Relaxed structures: Si3N4

One point defect at a time was put into Si3N4: N vacancy (site 1 of 2); N vacancy (site 2 of 2); Si vacancy. The perfect cell has 28 atoms. Its lattice was held, and the atoms relaxed.

A neutral N vacancy (site 1 of 2) in Si3N4 (P63/m), 28-atom cell, spin-polarized, relaxed in PBEsol (VASP):
{"group": "P-6", "cell": {"a": 7.627, "c": 5.822}, "sites": [["N", "1d", "1/3", "2/3", 0.5], ["N", "2g", 0, 0, 0.2496], ["N", "3j", 0.3405, 0.0393, 0], ["N", "3k", 0.3393, 0.0399, 0.5], ["N", "6l", 0.0037, 0.6355, 0.2493], ["Si", "3j", 0.0864, 0.5685, 0], ["Si", "3k", 0.0715, 0.5615, 0.5], ["Si", "6l", 0.261, 0.1056, 0.2489]]}

A neutral Si vacancy in Si3N4 (P63/m), 28-atom cell, spin-polarized, relaxed in PBEsol (VASP):
27
Lattice="0 0 -5.8221 3.8136 -6.6054 0 -3.8136 -6.6054 0" pbc="T T T"
N -1.064 -11.036 -5.21
N 2.462 -8.603 -5.106
N -1.482 -6.81 -5.099
Si 1.407 -5.455 -5.103
Si -1.628 -5.065 -5.077
N 0 -4.438 -5.103
Si 0.231 -2.728 -5.1
N 0.014 -8.652 -3.639
Si 1.653 -8.162 -3.639
Si -1.449 -7.752 -3.639
N 1.477 -6.414 -3.639
N -2.353 -4.527 -3.639
N 1.005 -2.205 -3.639
N 2.462 -8.603 -2.172
N -1.482 -6.81 -2.179
Si 1.407 -5.455 -2.175
Si -1.628 -5.065 -2.201
N 0 -4.438 -2.175
Si 0.231 -2.728 -2.178
N -1.064 -11.036 -2.068
Si -0.174 -10.518 -0.728
N -0.001 -8.785 -0.728
Si 1.615 -8.148 -0.728
Si -1.411 -7.758 -0.728
N 1.37 -6.443 -0.728
N -2.399 -4.589 -0.728
N 1.023 -2.2 -0.728
